Relaxed structures: VSi2

In VSi2, every Si atom was replaced by Ga, Ge or Sn. Each began in the structure of VSi2, and the atoms and the lattice relaxed within its symmetry.

VSi2 (P6422), relaxed in rSCAN (GPAW):
{"group": "P6_422", "cell": {"a": 4.547, "c": 6.33}, "sites": [["Si", "6i", 0.1625, 0.3249, 0], ["V", "3c", 0, 0.5, "1/3"]]}

VGa2 (P6422), unstable to distortion according to a learned potential, relaxed in PBE (GPAW):
{"group": "P6_422", "cell": {"a": 4.913, "c": 6.618}, "sites": [["Ga", "6i", 0.1774, 0.3547, 0], ["V", "3c", 0, 0.5, "1/3"]]}

VGa2 (P6422), unstable to distortion according to a learned potential, relaxed in rSCAN (GPAW):
{"group": "P6_422", "cell": {"a": 4.872, "c": 6.504}, "sites": [["Ga", "6i", 0.178, 0.3559, 0], ["V", "3c", 0, 0.5, "1/3"]]}

VGe2 (P6422), relaxed in PBEsol (VASP):
{"group": "P6_422", "cell": {"a": 4.752, "c": 6.546}, "sites": [["Ge", "6i", 0.1664, 0.3328, 0], ["V", "3c", 0, 0.5, "1/3"]]}

VGe2 (P6422), relaxed in PBE (GPAW):
{"group": "P6_422", "cell": {"a": 4.823, "c": 6.632}, "sites": [["Ge", "6i", 0.1666, 0.3331, 0], ["V", "3c", 0, 0.5, "1/3"]]}

VSn2 (P6422), spin-polarized, relaxed in PBE (GPAW):
{"group": "P6_422", "cell": {"a": 5.292, "c": 7.396}, "sites": [["Sn", "6i", 0.1699, 0.3398, 0], ["V", "3c", 0, 0.5, "1/3"]]}

VGe2 (P6422), held on the lattice of VSi2, relaxed in PBEsol (VASP):
{"group": "P6_422", "cell": {"a": 4.526, "c": 6.319}, "sites": [["Ge", "6i", 0.1661, 0.3323, 0], ["V", "3c", 0, 0.5, "1/3"]]}

VGe2 (P6422), held on the lattice of VSi2, relaxed in PBE (GPAW):
{"group": "P6_422", "cell": {"a": 4.577, "c": 6.381}, "sites": [["Ge", "6i", 0.1662, 0.3325, 0], ["V", "3c", 0, 0.5, "1/3"]]}
